Relaxed structures: Bi2ScAlO6

In Bi2ScAlO6, every Bi atom was replaced by Ti or La. Each began in the structure of Bi2ScAlO6, and the atoms and the lattice relaxed within its symmetry.

La2ScAlO6 (P4/mmm), unstable to distortion according to a learned potential, relaxed in PBE (Quantum ESPRESSO):
{"group": "P4/mmm", "cell": {"a": 5.539, "c": 3.984}, "sites": [["Al", "1d", 0.5, 0.5, 0.5], ["La", "2f", 0, 0.5, 0], ["O", "1a", 0, 0, 0], ["O", "1c", 0.5, 0.5, 0], ["O", "4k", 0.2612, 0.2612, 0.5], ["Sc", "1b", 0, 0, 0.5]]}
